Relaxed structures: LiFePO4

A uniaxial stress strained LiFePO4 along [100]. Positive strain is tensile. The atoms and the rest of the lattice relaxed, so that the only stress is the imposed one.

LiFePO4 (Pnma), +0.5% uniaxial strain along [100], spin-polarized, not the ground state, relaxed in PBEsol (VASP):
{"group": "Pnma", "cell": {"a": 10.281, "b": 5.958, "c": 4.674}, "sites": [["Fe", "4c", 0.2193, 0.75, 0.4801], ["Li", "4a", 0, 0, 0], ["O", "4c", 0.0436, 0.75, 0.7059], ["O", "4c", 0.0954, 0.25, 0.7518], ["O", "8d", 0.1677, 0.0436, 0.2896], ["P", "4c", 0.0953, 0.25, 0.424]]}

LiFePO4 (Pnma), +1% uniaxial strain along [100], spin-polarized, not the ground state, relaxed in PBEsol (VASP):
{"group": "Pnma", "cell": {"a": 10.332, "b": 5.949, "c": 4.668}, "sites": [["Fe", "4c", 0.2191, 0.75, 0.4813], ["Li", "4a", 0, 0, 0], ["O", "4c", 0.0429, 0.75, 0.7049], ["O", "4c", 0.0958, 0.25, 0.7529], ["O", "8d", 0.1675, 0.0433, 0.2899], ["P", "4c", 0.0954, 0.25, 0.4246]]}

LiFePO4 (Pnma), +1.5% uniaxial strain along [100], spin-polarized, not the ground state, relaxed in PBEsol (VASP):
{"group": "Pnma", "cell": {"a": 10.383, "b": 5.94, "c": 4.662}, "sites": [["Fe", "4c", 0.2189, 0.75, 0.4825], ["Li", "4a", 0, 0, 0], ["O", "4c", 0.0422, 0.75, 0.7039], ["O", "4c", 0.0962, 0.25, 0.7539], ["O", "8d", 0.1674, 0.0431, 0.2903], ["P", "4c", 0.0955, 0.25, 0.4253]]}

LiFePO4 (Pnma), +1.5% uniaxial strain along [100], other dimensions held, spin-polarized, not the ground state, relaxed in PBEsol (VASP):
{"group": "Pnma", "cell": {"a": 10.383, "b": 5.965, "c": 4.68}, "sites": [["Fe", "4c", 0.2188, 0.75, 0.4826], ["Li", "4a", 0, 0, 0], ["O", "4c", 0.0419, 0.75, 0.703], ["O", "4c", 0.0966, 0.25, 0.7535], ["O", "8d", 0.1678, 0.0437, 0.2915], ["P", "4c", 0.0959, 0.25, 0.4258]]}
